Relaxed structures from a DFT study of interstitial Cr in TiO2 (P42/mnm)

They can include metastable forms and reference structures, such as a clean host or a free molecule. Learned potentials proposed many of the starting structures, and made any amorphous part.

A periodic cell (CrO52Ti26, charge +5, net moment 1 μB), relaxed in HSE06:
79
Lattice="9.1927 0 -2.9531 0 4.5963 -8.8593 4.5963 9.1927 0" pbc="T T T"
Ti 6.829 7.1 -10.37
O 10.067 8.357 -10.361
Ti 11.476 11.244 -10.367
O 8.254 10.101 -10.32
O 10.251 12.927 -10.344
O 8.082 5.362 -10.211
Cr 2.639 4.788 -9.018
Ti 6.43 4.483 -8.877
Ti 9.459 4.657 -8.873
O 5.933 6.218 -8.861
O 3.173 7.85 -8.87
O 7.827 7.83 -8.867
Ti 4.59 9.24 -8.905
O 5.941 10.62 -8.861
O 12.366 12.341 -8.854
O 1.358 6.065 -8.84
O 10.549 6.113 -8.848
Ti 9.22 9.153 -8.847
O 10.596 10.561 -8.836
O 7.768 12.338 -8.808
O 0.976 3.828 -7.45
O 3.397 5.409 -7.507
O 8.094 5.395 -7.497
O 5.662 3.753 -7.38
Ti 6.898 7.071 -7.373
O 5.525 8.385 -7.378
O 10.101 8.352 -7.359
O 3.698 10.062 -7.365
O 8.256 10.074 -7.367
Ti 11.505 6.937 -7.313
Ti 2.306 7.11 -7.338
O 12.932 10.062 -7.317
Ti 11.541 11.296 -7.311
Ti 6.863 11.361 -7.349
Ti 4.562 4.563 -6.027
Ti 8.976 4.578 -6.013
O 7.8 3.146 -5.89
O 3.208 3.181 -5.923
O 5.927 6.091 -5.94
O 10.555 6.061 -5.943
O 3.234 7.82 -5.9
O 7.804 7.8 -5.887
Ti 4.652 9.155 -5.865
Ti 9.169 9.214 -5.912
O 5.97 10.641 -5.866
O 10.558 10.596 -5.879
O 5.46 3.748 -4.497
O 10.016 3.809 -4.456
O 3.682 5.497 -4.504
O 8.21 5.505 -4.454
Ti 11.496 6.828 -4.507
Ti 6.822 6.886 -4.487
Ti 2.383 2.26 -4.424
Ti 6.791 2.305 -4.383
O 0.889 3.779 -4.414
O 10.087 8.313 -4.407
O 5.527 8.354 -4.385
O 12.85 10.039 -4.415
O 8.294 10.077 -4.381
Ti 4.542 4.672 -3.071
O 3.197 3.231 -2.962
O 7.78 3.21 -2.982
Ti 9.075 4.706 -2.977
O 10.537 5.998 -2.973
O 5.928 6.067 -2.954
O 12.409 7.703 -2.964
Ti 9.249 9.036 -2.997
O 1.387 1.496 -2.923
O 5.948 1.468 -2.923
O 3.242 7.76 -2.919
O 7.828 7.774 -2.911
Ti 13.461 9.15 -2.872
Ti 4.713 9.293 -2.873
Ti 2.164 2.649 -1.524
O 5.5 3.794 -1.511
O 3.649 5.467 -1.501
Ti 6.876 6.806 -1.523
O 3.485 0.847 -1.342
O 5.749 8.509 -1.282

A periodic cell (CrO52Ti26, charge +4, net moment 2 μB), relaxed in HSE06:
79
Lattice="9.1927 0 -2.9531 0 4.5963 -8.8593 4.5963 9.1927 0" pbc="T T T"
O 8.295 10.049 -10.355
O 10.084 12.935 -10.353
O 8.297 5.493 -10.348
Ti 6.911 6.885 -10.306
O 10.117 8.315 -10.334
Ti 11.44 11.552 -10.337
Ti 9.155 4.677 -8.912
O 1.401 6.023 -8.856
O 10.578 6.02 -8.851
O 3.222 7.76 -8.858
Ti 9.191 9.171 -8.857
O 6.017 10.605 -8.896
O 10.575 10.621 -8.888
O 7.797 12.371 -8.882
O 12.353 12.385 -8.906
Ti 4.615 4.515 -8.822
O 6.02 6.004 -8.826
O 7.803 7.769 -8.845
Ti 4.69 9.101 -8.824
O 0.907 3.726 -7.391
O 5.479 3.706 -7.379
O 3.681 5.471 -7.386
O 8.29 5.452 -7.38
Ti 2.363 6.832 -7.388
Ti 6.916 6.826 -7.398
Ti 11.444 6.956 -7.419
O 10.085 8.345 -7.377
O 3.658 10.058 -7.432
O 8.262 10.076 -7.401
O 12.856 10.117 -7.398
Ti 6.814 11.549 -7.39
Ti 11.471 11.498 -7.438
O 5.525 8.33 -7.345
Ti 9.205 4.416 -5.987
Ti 4.492 9.287 -5.954
Ti 9.166 9.378 -5.975
O 3.187 3.175 -5.922
O 7.796 3.166 -5.915
Ti 4.498 4.567 -5.873
O 5.935 6.029 -5.944
O 3.169 7.784 -5.881
O 5.963 10.63 -5.921
O 10.572 10.635 -5.91
O 10.414 6.139 -5.75
O 7.957 7.654 -5.749
Ti 2.267 2.252 -4.453
Cr 9.189 6.897 -4.455
Ti 6.893 2.301 -4.436
O 0.914 3.719 -4.449
O 5.498 3.718 -4.44
O 10.109 3.696 -4.437
O 8.203 5.404 -4.425
O 3.658 5.461 -4.405
Ti 6.516 6.907 -4.428
Ti 11.865 6.894 -4.434
O 5.454 8.363 -4.448
O 10.175 8.392 -4.432
O 8.268 10.098 -4.435
O 12.876 10.082 -4.429
O 10.43 6.137 -3.126
O 7.958 7.659 -3.129
O 1.381 1.435 -2.966
O 5.981 1.44 -2.955
O 3.205 3.17 -2.954
O 7.806 3.162 -2.957
Ti 4.585 4.503 -2.975
O 3.233 7.773 -3.001
Ti 9.217 4.424 -2.907
O 5.945 6.027 -2.916
O 12.445 7.766 -2.923
Ti 4.599 9.292 -2.937
Ti 9.168 9.372 -2.891
O 3.673 0.881 -1.469
Ti 2.326 2.348 -1.464
O 5.518 3.681 -1.476
O 3.728 5.434 -1.468
Ti 6.965 6.809 -1.456
O 5.519 8.342 -1.515
Ti 0.098 0.019 -0.053

A periodic cell (CrO52Ti26, charge +3, net moment 3 μB), relaxed in HSE06:
79
Lattice="9.1927 0 -2.9531 0 4.5963 -8.8593 4.5963 9.1927 0" pbc="T T T"
Ti 6.886 7 -10.391
O 10.142 12.908 -10.374
O 8.248 5.478 -10.284
O 10.111 8.34 -10.317
O 8.278 10.044 -10.342
Ti 11.503 11.389 -10.265
Cr 2.301 4.596 -8.854
Ti 4.978 4.59 -8.857
Ti 9.348 4.677 -8.882
O 10.611 6.036 -8.868
O 1.301 6.176 -8.855
O 3.22 7.8 -8.854
O 7.816 7.812 -8.855
Ti 4.595 9.195 -8.853
O 5.978 10.586 -8.851
O 7.896 12.209 -8.851
O 12.412 12.348 -8.871
O 6.029 6.046 -8.848
Ti 9.23 9.136 -8.805
O 10.594 10.6 -8.831
O 1.027 3.845 -7.522
O 3.573 5.355 -7.522
O 8.327 5.498 -7.416
Ti 6.958 6.965 -7.36
O 5.519 8.324 -7.373
O 10.113 8.305 -7.365
O 3.701 10.062 -7.368
Ti 6.949 11.302 -7.36
Ti 11.631 11.482 -7.393
O 5.56 3.725 -7.333
Ti 2.28 7.064 -7.344
O 8.29 10.03 -7.35
O 12.93 10.076 -7.338
Ti 9.094 4.583 -5.968
O 3.196 3.161 -5.914
O 7.805 3.197 -5.901
Ti 4.521 4.552 -5.93
O 5.971 6.029 -5.932
O 10.598 6.021 -5.917
O 3.233 7.794 -5.894
O 7.792 7.77 -5.882
Ti 4.635 9.153 -5.89
O 5.989 10.6 -5.886
O 10.586 10.593 -5.901
Ti 9.291 9.211 -5.829
O 5.46 3.713 -4.461
Ti 6.84 6.869 -4.499
O 12.831 10.063 -4.467
Ti 2.299 2.305 -4.425
Ti 6.76 2.305 -4.408
O 0.905 3.718 -4.445
O 10.098 3.759 -4.449
O 3.698 5.484 -4.447
O 8.276 5.485 -4.434
Ti 11.425 6.831 -4.438
O 5.5 8.306 -4.399
O 10.063 8.291 -4.384
O 8.293 10.073 -4.401
Ti 2.359 6.922 -4.346
O 3.209 3.19 -2.961
O 7.794 3.187 -2.969
Ti 4.562 4.638 -2.952
Ti 9.164 4.653 -2.991
O 5.964 5.995 -2.952
O 1.405 1.436 -2.931
O 5.979 1.444 -2.929
O 10.572 5.977 -2.942
O 12.36 7.743 -2.95
O 3.225 7.759 -2.913
O 7.778 7.754 -2.933
Ti 9.039 9.116 -2.916
Ti 4.685 9.24 -2.914
Ti 13.412 9.198 -2.941
Ti 2.246 2.491 -1.485
O 5.496 3.728 -1.478
O 3.679 5.466 -1.473
Ti 6.92 6.723 -1.502
O 3.574 0.753 -1.326
O 5.622 8.435 -1.325

A periodic cell (CrO52Ti26, charge +2, net moment 2 μB), relaxed in HSE06:
79
Lattice="9.1927 0 -2.9531 0 4.5963 -8.8593 4.5963 9.1927 0" pbc="T T T"
Ti 6.851 6.957 -10.361
O 10.138 12.916 -10.379
O 8.225 5.479 -10.276
O 10.097 8.349 -10.314
O 8.266 10.045 -10.341
Ti 11.504 11.425 -10.306
Ti 4.859 4.528 -8.856
Cr 2.285 4.599 -8.852
O 10.577 6.042 -8.852
O 1.238 6.169 -8.85
O 7.79 7.804 -8.854
Ti 4.589 9.195 -8.851
O 5.965 10.605 -8.854
O 7.932 12.226 -8.852
O 12.429 12.357 -8.866
Ti 9.25 4.632 -8.843
O 5.99 6.035 -8.848
O 3.207 7.788 -8.849
Ti 9.188 9.183 -8.835
O 10.576 10.623 -8.837
O 1.032 3.816 -7.488
O 3.536 5.382 -7.488
O 8.302 5.492 -7.407
Ti 6.921 6.919 -7.384
O 5.503 8.327 -7.373
O 10.099 8.318 -7.369
O 8.27 10.038 -7.35
O 3.684 10.065 -7.368
Ti 6.894 11.374 -7.352
Ti 11.572 11.48 -7.382
O 5.554 3.732 -7.327
Ti 11.48 6.899 -7.325
Ti 2.282 7.027 -7.326
O 12.909 10.077 -7.345
O 3.194 3.165 -5.906
O 7.793 3.192 -5.891
Ti 4.535 4.577 -5.903
Ti 9.142 4.585 -5.92
O 5.95 6.028 -5.921
O 10.571 6.029 -5.902
O 3.212 7.792 -5.89
O 7.796 7.768 -5.897
Ti 4.615 9.159 -5.898
Ti 9.232 9.21 -5.883
O 5.973 10.602 -5.891
O 10.573 10.604 -5.91
O 5.455 3.719 -4.454
Ti 6.876 6.886 -4.489
O 12.811 10.065 -4.473
Ti 2.289 2.293 -4.421
Ti 6.796 2.317 -4.427
O 0.9 3.72 -4.429
O 10.094 3.759 -4.446
O 3.673 5.486 -4.434
O 8.264 5.479 -4.428
Ti 11.458 6.877 -4.417
O 5.5 8.308 -4.412
O 10.062 8.306 -4.391
O 8.271 10.076 -4.414
O 3.2 3.193 -2.953
O 7.787 3.175 -2.963
Ti 9.169 4.612 -2.97
O 5.96 6.004 -2.956
Ti 9.11 9.147 -2.957
Ti 8.91 0.079 -2.942
O 1.382 1.438 -2.938
O 5.939 1.443 -2.932
Ti 4.554 4.635 -2.946
O 10.574 5.994 -2.94
O 3.221 7.766 -2.921
O 7.788 7.756 -2.943
O 12.374 7.764 -2.95
Ti 4.632 9.208 -2.946
Ti 2.281 2.421 -1.492
O 5.488 3.733 -1.476
O 3.669 5.471 -1.474
Ti 6.888 6.773 -1.52
O 3.541 0.79 -1.352
O 5.634 8.415 -1.358

A periodic cell (CrO52Ti26, charge +1, net moment 1 μB), relaxed in HSE06:
79
Lattice="9.1927 0 -2.9531 0 4.5963 -8.8593 4.5963 9.1927 0" pbc="T T T"
Ti 6.847 6.986 -10.365
O 10.152 12.917 -10.394
O 8.212 5.499 -10.266
O 10.114 8.324 -10.32
O 8.306 10.007 -10.348
Ti 11.5 11.397 -10.283
Ti 4.915 4.533 -8.868
Cr 2.275 4.552 -8.853
Ti 9.308 4.67 -8.852
O 5.986 6.04 -8.851
O 10.589 6.029 -8.86
O 7.793 7.801 -8.857
O 5.945 10.614 -8.857
O 8.007 12.237 -8.856
O 12.408 12.348 -8.866
O 1.282 6.157 -8.848
O 3.214 7.795 -8.849
Ti 4.63 9.239 -8.848
Ti 9.154 9.184 -8.831
O 10.592 10.616 -8.839
O 0.961 3.863 -7.511
O 3.539 5.345 -7.511
O 8.305 5.494 -7.402
Ti 6.943 6.924 -7.356
Ti 2.281 7.059 -7.352
O 5.507 8.334 -7.374
O 10.118 8.298 -7.373
O 3.697 10.072 -7.361
Ti 6.899 11.425 -7.38
Ti 11.607 11.476 -7.387
O 5.555 3.735 -7.321
Ti 11.52 6.938 -7.324
O 8.309 10 -7.348
O 12.892 10.07 -7.337
O 3.193 3.174 -5.867
O 7.794 3.198 -5.898
Ti 4.497 4.551 -5.919
Ti 9.123 4.561 -5.923
O 5.95 6.029 -5.942
O 10.586 6.021 -5.91
O 3.223 7.78 -5.896
O 7.781 7.762 -5.9
Ti 4.663 9.177 -5.884
Ti 9.245 9.22 -5.915
O 10.571 10.601 -5.905
O 5.964 10.572 -5.805
O 5.444 3.71 -4.463
O 10.097 3.739 -4.453
O 3.668 5.485 -4.452
Ti 6.822 6.851 -4.479
O 12.797 10.085 -4.471
Ti 2.282 2.269 -4.423
Ti 6.747 2.32 -4.409
O 0.894 3.719 -4.433
O 8.278 5.476 -4.434
Ti 11.419 6.851 -4.44
O 5.478 8.291 -4.387
O 10.063 8.288 -4.39
O 8.293 10.077 -4.411
O 7.771 3.177 -2.965
Ti 9.152 4.64 -2.958
Ti 4.575 4.685 -2.953
O 5.941 5.972 -3.028
O 7.788 7.766 -2.99
O 12.355 7.766 -2.95
Ti 9.071 9.103 -2.975
Ti 8.814 0.063 -2.933
O 1.385 1.424 -2.923
O 5.953 1.449 -2.93
O 3.202 3.181 -2.938
O 10.578 5.978 -2.94
O 3.209 7.76 -2.911
Ti 4.654 9.234 -2.909
Ti 2.297 2.462 -1.487
O 5.487 3.741 -1.475
O 3.673 5.481 -1.469
Ti 6.898 6.837 -1.481
O 3.538 0.757 -1.329
O 5.556 8.459 -1.332

A periodic cell (CrO52Ti26), relaxed in HSE06:
79
Lattice="9.1927 0 -2.9531 0 4.5963 -8.8593 4.5963 9.1927 0" pbc="T T T"
O 8.307 10.026 -10.356
O 10.178 12.939 -10.388
O 8.22 5.503 -10.275
Ti 6.86 6.98 -10.333
O 10.11 8.311 -10.327
Ti 11.524 11.413 -10.327
Cr 2.259 4.375 -8.851
Ti 4.876 4.557 -8.866
O 1.285 6.082 -8.853
O 5.993 6.055 -8.85
O 3.222 7.746 -8.855
O 7.797 7.808 -8.85
Ti 9.152 9.213 -8.873
O 5.99 10.562 -8.853
O 8.136 12.163 -8.853
O 12.429 12.364 -8.862
Ti 9.198 4.619 -8.816
O 10.585 6.019 -8.846
Ti 4.646 9.223 -8.846
O 10.597 10.624 -8.849
O 3.563 5.341 -7.487
Ti 6.903 11.588 -7.462
O 0.945 3.827 -7.432
O 8.295 5.494 -7.384
Ti 2.335 6.939 -7.38
Ti 11.46 6.937 -7.406
O 5.508 8.322 -7.366
O 10.117 8.308 -7.374
O 8.3 10.029 -7.356
O 3.695 10.066 -7.375
O 12.892 10.076 -7.361
Ti 11.561 11.468 -7.37
O 5.586 3.756 -7.329
Ti 6.951 6.908 -7.312
O 3.217 3.191 -5.87
O 7.806 3.184 -5.891
Ti 4.572 4.575 -5.881
Ti 9.203 4.561 -5.863
O 5.963 6.034 -5.92
O 10.583 6.016 -5.895
O 3.211 7.76 -5.911
O 7.805 7.776 -5.898
Ti 4.697 9.203 -5.897
Ti 9.169 9.227 -5.944
O 5.966 10.616 -5.87
O 10.576 10.62 -5.912
Ti 2.288 2.286 -4.463
Ti 11.457 6.888 -4.454
O 12.805 10.085 -4.463
Ti 6.818 2.314 -4.422
O 0.903 3.719 -4.419
O 5.477 3.728 -4.445
O 10.106 3.72 -4.439
O 3.685 5.486 -4.431
O 8.281 5.471 -4.427
Ti 6.884 6.826 -4.363
O 5.49 8.31 -4.415
O 10.096 8.304 -4.399
O 8.295 10.081 -4.424
O 7.792 3.173 -2.961
O 5.953 6.02 -2.971
O 7.81 7.781 -2.982
O 12.391 7.763 -2.951
Ti 9.176 9.142 -2.998
Ti 4.603 9.192 -2.953
Ti 8.934 0.09 -2.932
O 1.391 1.415 -2.944
O 5.946 1.453 -2.933
O 3.211 3.169 -2.932
Ti 9.202 4.587 -2.915
Ti 4.558 4.675 -2.942
O 10.593 5.994 -2.944
O 3.218 7.768 -2.927
Ti 2.334 2.318 -1.51
O 5.493 3.734 -1.481
O 3.682 5.474 -1.467
O 3.567 0.745 -1.359
Ti 6.907 6.986 -1.383
O 5.545 8.421 -1.411

A periodic cell (CrO52Ti26), relaxed in HSE06:
79
Lattice="9.1927 0 -2.9531 0 4.5963 -8.8593 4.5963 9.1927 0" pbc="T T T"
Ti 6.855 6.956 -10.42
O 10.153 12.872 -10.373
O 8.224 5.467 -10.275
O 10.087 8.388 -10.306
O 8.271 10.068 -10.333
Ti 11.517 11.412 -10.266
Ti 4.951 4.537 -8.856
O 1.176 6.149 -8.85
O 3.237 7.777 -8.853
Ti 4.552 9.158 -8.862
O 5.968 10.597 -8.859
O 7.905 12.229 -8.85
O 12.437 12.35 -8.882
Cr 2.313 4.641 -8.849
Ti 9.277 4.666 -8.821
O 6.011 6.02 -8.828
O 10.586 6.03 -8.816
O 7.794 7.812 -8.845
Ti 9.207 9.145 -8.847
O 10.596 10.609 -8.846
O 1.047 3.843 -7.513
O 3.62 5.339 -7.512
O 8.318 5.512 -7.418
Ti 2.286 6.949 -7.361
Ti 6.953 6.954 -7.374
O 5.511 8.319 -7.376
O 10.094 8.304 -7.373
O 3.696 10.048 -7.37
Ti 6.898 11.322 -7.364
Ti 11.596 11.469 -7.352
O 5.574 3.709 -7.327
O 8.266 10.041 -7.349
O 12.936 10.076 -7.334
O 7.841 3.221 -5.961
O 10.558 10.574 -5.992
O 3.206 3.169 -5.922
Ti 4.551 4.586 -5.905
Ti 9.138 4.591 -5.89
O 5.962 6.029 -5.928
O 10.595 6.04 -5.895
O 7.792 7.765 -5.888
Ti 4.595 9.121 -5.898
Ti 9.274 9.235 -5.875
O 5.981 10.616 -5.905
O 3.245 7.817 -5.82
O 5.467 3.743 -4.459
O 10.071 3.794 -4.455
O 3.686 5.503 -4.452
Ti 6.88 6.873 -4.472
O 12.822 10.051 -4.473
Ti 2.31 2.336 -4.435
Ti 6.831 2.322 -4.419
O 0.914 3.729 -4.443
O 8.257 5.486 -4.427
Ti 2.341 6.939 -4.372
Ti 11.449 6.86 -4.433
O 5.52 8.31 -4.397
O 10.082 8.309 -4.392
O 8.294 10.077 -4.413
O 1.39 1.429 -2.978
O 3.226 3.22 -3.033
Ti 4.543 4.598 -2.965
Ti 9.22 4.596 -2.961
Ti 8.878 0.054 -2.932
O 7.83 3.203 -2.885
O 5.961 6.013 -2.949
O 10.593 6 -2.945
O 3.24 7.769 -2.909
O 7.786 7.753 -2.945
O 12.393 7.754 -2.948
Ti 4.683 9.23 -2.942
Ti 9.11 9.162 -2.945
O 5.905 1.394 -2.847
Ti 2.28 2.364 -1.475
O 5.481 3.731 -1.485
O 3.672 5.465 -1.471
Ti 6.912 6.748 -1.511
O 3.61 0.735 -1.335
O 5.653 8.437 -1.338

A periodic cell (CrO52Ti26, charge +5, net moment 1 μB), relaxed in DD-RSH-CAM:
79
Lattice="9.1927 0 -2.9531 0 4.5963 -8.8593 4.5963 9.1927 0" pbc="T T T"
Ti 6.832 7.104 -10.375
O 10.059 8.356 -10.363
Ti 11.477 11.239 -10.371
O 10.253 12.924 -10.35
O 8.261 10.102 -10.325
O 8.092 5.36 -10.213
Cr 2.635 4.788 -9.02
Ti 6.422 4.475 -8.877
Ti 9.454 4.674 -8.868
O 5.962 6.221 -8.864
O 7.816 7.84 -8.867
O 3.161 7.858 -8.874
Ti 4.592 9.24 -8.901
O 5.953 10.61 -8.86
O 12.347 12.336 -8.857
O 1.375 6.066 -8.838
O 10.559 6.119 -8.846
Ti 9.213 9.157 -8.846
O 10.604 10.555 -8.839
O 7.742 12.335 -8.806
O 3.389 5.41 -7.512
O 8.104 5.398 -7.498
O 0.962 3.824 -7.442
O 5.66 3.756 -7.377
Ti 6.892 7.073 -7.366
O 5.512 8.379 -7.377
O 10.092 8.353 -7.359
O 3.705 10.059 -7.365
O 8.265 10.076 -7.365
Ti 11.511 6.942 -7.313
Ti 2.3 7.113 -7.337
O 12.934 10.065 -7.318
Ti 11.535 11.299 -7.31
Ti 6.866 11.361 -7.341
Ti 4.56 4.568 -6.014
Ti 8.982 4.576 -6.011
O 7.794 3.143 -5.891
O 3.206 3.176 -5.924
O 5.937 6.092 -5.941
O 10.566 6.061 -5.946
O 3.227 7.824 -5.901
O 7.797 7.807 -5.888
Ti 4.649 9.156 -5.862
Ti 9.171 9.209 -5.91
O 5.98 10.63 -5.865
O 10.566 10.595 -5.878
O 5.452 3.745 -4.5
O 10.009 3.807 -4.46
O 3.69 5.5 -4.504
O 8.217 5.507 -4.46
Ti 11.495 6.824 -4.51
Ti 6.83 6.894 -4.48
Ti 2.383 2.261 -4.428
Ti 6.796 2.308 -4.384
O 0.88 3.778 -4.42
O 10.082 8.309 -4.407
O 5.52 8.353 -4.381
O 12.859 10.04 -4.407
O 8.301 10.077 -4.379
Ti 4.549 4.673 -3.064
O 3.188 3.235 -2.964
O 7.773 3.219 -2.982
Ti 9.079 4.702 -2.983
O 10.544 5.99 -2.975
O 5.938 6.064 -2.956
O 12.4 7.696 -2.966
Ti 9.251 9.04 -3.001
O 1.391 1.498 -2.925
O 5.956 1.468 -2.923
O 3.234 7.762 -2.916
O 7.825 7.774 -2.909
Ti 13.466 9.135 -2.872
Ti 4.702 9.3 -2.88
Ti 2.165 2.65 -1.53
O 5.49 3.79 -1.512
O 3.66 5.469 -1.504
Ti 6.879 6.798 -1.52
O 3.477 0.843 -1.339
O 5.746 8.511 -1.277

A periodic cell (CrO52Ti26, charge +4, net moment 2 μB), relaxed in DD-RSH-CAM:
79
Lattice="9.1927 0 -2.9531 0 4.5963 -8.8593 4.5963 9.1927 0" pbc="T T T"
O 8.297 10.042 -10.355
O 10.079 12.94 -10.352
O 8.306 5.496 -10.343
Ti 6.913 6.887 -10.297
O 10.104 8.311 -10.336
Ti 11.441 11.569 -10.337
Ti 9.172 4.679 -8.907
O 1.408 6.019 -8.855
O 3.216 7.757 -8.86
Ti 9.189 9.176 -8.859
O 6.025 10.6 -8.896
O 10.578 10.624 -8.893
O 7.791 12.369 -8.886
O 12.349 12.388 -8.909
Ti 4.598 4.517 -8.826
O 6.025 6.005 -8.823
O 10.585 6.022 -8.847
O 7.8 7.769 -8.84
Ti 4.68 9.096 -8.824
O 0.904 3.728 -7.394
O 5.47 3.706 -7.385
O 8.294 5.448 -7.379
O 3.682 5.471 -7.384
Ti 2.359 6.837 -7.388
Ti 6.921 6.813 -7.396
Ti 11.446 6.975 -7.417
O 10.08 8.351 -7.377
O 3.667 10.062 -7.43
O 8.275 10.079 -7.394
O 12.861 10.118 -7.4
Ti 6.818 11.547 -7.391
Ti 11.468 11.496 -7.444
O 5.517 8.326 -7.35
Ti 9.191 4.412 -5.979
Ti 4.501 9.293 -5.957
Ti 9.177 9.381 -5.964
O 3.181 3.178 -5.923
O 7.792 3.162 -5.919
Ti 4.502 4.568 -5.878
O 5.94 6.032 -5.933
O 3.161 7.787 -5.88
O 5.968 10.633 -5.92
O 10.575 10.636 -5.915
O 10.413 6.144 -5.733
O 7.957 7.648 -5.731
Ti 2.269 2.265 -4.449
Ti 6.892 2.299 -4.438
O 0.904 3.716 -4.444
O 5.494 3.711 -4.442
O 10.096 3.681 -4.437
O 8.229 5.404 -4.427
O 3.67 5.464 -4.407
Ti 6.515 6.928 -4.428
Cr 9.19 6.898 -4.447
Ti 11.863 6.872 -4.437
O 5.443 8.361 -4.446
O 10.152 8.39 -4.434
O 8.279 10.114 -4.435
O 12.882 10.086 -4.431
O 10.426 6.144 -3.139
O 7.96 7.651 -3.141
O 1.385 1.432 -2.969
O 5.988 1.44 -2.953
O 3.203 3.171 -2.951
O 7.802 3.158 -2.957
Ti 4.587 4.501 -2.981
O 3.23 7.769 -2.991
Ti 9.206 4.415 -2.911
O 5.953 6.028 -2.926
O 12.439 7.764 -2.936
Ti 4.6 9.292 -2.934
Ti 9.183 9.376 -2.899
O 3.683 0.885 -1.477
Ti 2.321 2.336 -1.469
O 5.514 3.678 -1.476
O 3.74 5.436 -1.474
Ti 6.959 6.792 -1.456
O 5.504 8.338 -1.511
Ti 0.09 0.022 -0.045

A periodic cell (CrO52Ti26, charge +3, net moment 3 μB), relaxed in DD-RSH-CAM:
79
Lattice="9.1927 0 -2.9531 0 4.5963 -8.8593 4.5963 9.1927 0" pbc="T T T"
Ti 6.89 7 -10.391
O 10.136 12.905 -10.363
O 8.254 5.481 -10.296
O 10.106 8.344 -10.316
O 8.283 10.042 -10.342
Ti 11.499 11.389 -10.266
Cr 2.3 4.597 -8.853
Ti 4.981 4.615 -8.858
Ti 9.332 4.683 -8.881
O 10.617 6.043 -8.872
O 6.041 6.051 -8.852
O 1.33 6.186 -8.855
O 3.212 7.814 -8.856
O 7.812 7.814 -8.854
Ti 4.596 9.195 -8.853
O 7.867 12.2 -8.85
O 12.401 12.347 -8.871
Ti 9.228 9.135 -8.803
O 5.985 10.573 -8.849
O 10.599 10.593 -8.83
O 1.016 3.852 -7.527
O 3.586 5.349 -7.529
O 8.331 5.501 -7.419
Ti 6.949 6.969 -7.353
O 5.513 8.325 -7.369
O 10.108 8.305 -7.361
O 3.703 10.061 -7.366
Ti 6.956 11.293 -7.358
Ti 11.613 11.481 -7.388
O 5.556 3.728 -7.343
Ti 2.273 7.075 -7.349
O 8.297 10.026 -7.346
O 12.933 10.079 -7.335
Ti 9.102 4.588 -5.971
O 3.191 3.155 -5.918
O 7.8 3.196 -5.903
Ti 4.528 4.549 -5.927
O 5.979 6.032 -5.93
O 10.602 6.018 -5.919
O 3.226 7.799 -5.894
O 7.786 7.771 -5.88
Ti 4.628 9.162 -5.886
O 5.996 10.595 -5.885
O 10.591 10.594 -5.897
Ti 9.285 9.205 -5.828
O 0.899 3.719 -4.453
O 5.457 3.71 -4.464
O 10.091 3.764 -4.453
Ti 6.841 6.877 -4.482
O 12.834 10.061 -4.457
Ti 2.299 2.303 -4.425
Ti 6.778 2.307 -4.411
O 3.703 5.483 -4.45
O 8.281 5.485 -4.439
Ti 11.436 6.826 -4.448
Ti 2.357 6.913 -4.362
O 5.495 8.308 -4.396
O 10.059 8.288 -4.381
O 8.3 10.07 -4.393
O 3.201 3.195 -2.961
O 7.79 3.196 -2.969
Ti 4.568 4.629 -2.957
Ti 9.165 4.655 -2.993
O 5.971 5.99 -2.952
O 1.409 1.443 -2.928
O 5.989 1.443 -2.928
O 10.577 5.976 -2.944
O 7.772 7.747 -2.927
O 12.348 7.739 -2.947
O 3.218 7.757 -2.915
Ti 9.055 9.11 -2.917
Ti 4.676 9.243 -2.917
Ti 13.409 9.174 -2.941
Ti 2.239 2.5 -1.488
O 5.494 3.729 -1.48
O 3.684 5.465 -1.477
Ti 6.926 6.712 -1.497
O 3.584 0.746 -1.321
O 5.611 8.441 -1.318

A periodic cell (CrO52Ti26, charge +2, net moment 2 μB), relaxed in DD-RSH-CAM:
79
Lattice="9.1927 0 -2.9531 0 4.5963 -8.8593 4.5963 9.1927 0" pbc="T T T"
Ti 6.911 6.964 -10.383
O 10.12 12.926 -10.359
O 10.098 8.349 -10.306
O 8.264 10.043 -10.347
Ti 11.522 11.44 -10.317
O 8.227 5.511 -10.202
Cr 2.253 4.587 -8.852
Ti 4.93 4.616 -8.854
Ti 9.29 4.66 -8.882
O 10.603 6.041 -8.862
O 1.282 6.191 -8.855
O 3.201 7.801 -8.852
Ti 4.598 9.184 -8.857
O 5.971 10.587 -8.852
O 7.859 12.211 -8.853
O 12.404 12.347 -8.867
O 5.999 6.063 -8.842
O 7.794 7.826 -8.847
Ti 9.227 9.167 -8.806
O 10.578 10.613 -8.835
O 1.03 3.818 -7.462
O 3.544 5.349 -7.523
O 8.31 5.503 -7.402
Ti 6.946 6.969 -7.369
O 5.501 8.33 -7.374
O 10.095 8.316 -7.363
O 3.689 10.061 -7.371
O 12.911 10.076 -7.36
Ti 11.576 11.474 -7.407
O 5.533 3.737 -7.345
Ti 11.497 6.87 -7.289
Ti 2.267 7.072 -7.324
O 8.274 10.034 -7.346
Ti 6.921 11.315 -7.344
Ti 9.096 4.589 -5.962
O 3.192 3.151 -5.905
O 7.774 3.204 -5.914
Ti 4.517 4.535 -5.908
O 5.961 6.036 -5.932
O 10.578 6.023 -5.913
O 3.215 7.789 -5.895
O 7.778 7.769 -5.884
Ti 4.591 9.162 -5.891
O 5.979 10.599 -5.881
O 10.557 10.61 -5.91
Ti 9.264 9.212 -5.839
O 12.804 10.088 -4.557
O 5.448 3.717 -4.458
Ti 6.816 6.882 -4.498
Ti 2.268 2.293 -4.412
Ti 6.807 2.283 -4.423
O 0.896 3.718 -4.425
O 10.086 3.764 -4.45
O 3.679 5.475 -4.444
O 8.263 5.476 -4.428
Ti 11.486 6.873 -4.403
O 5.491 8.304 -4.421
O 10.05 8.303 -4.388
O 8.279 10.068 -4.394
O 3.196 3.186 -2.953
O 7.8 3.166 -2.969
Ti 4.575 4.612 -2.953
Ti 9.16 4.673 -2.992
O 5.954 5.996 -2.961
Ti 8.917 0.116 -2.944
O 1.398 1.442 -2.931
O 5.984 1.449 -2.93
O 10.562 5.979 -2.941
O 7.779 7.745 -2.938
O 12.323 7.728 -2.949
O 3.218 7.751 -2.922
Ti 9.056 9.107 -2.932
Ti 4.637 9.222 -2.92
Ti 2.242 2.493 -1.488
O 5.486 3.734 -1.481
O 3.675 5.461 -1.474
Ti 6.898 6.732 -1.511
O 5.625 8.409 -1.383
O 3.547 0.75 -1.321
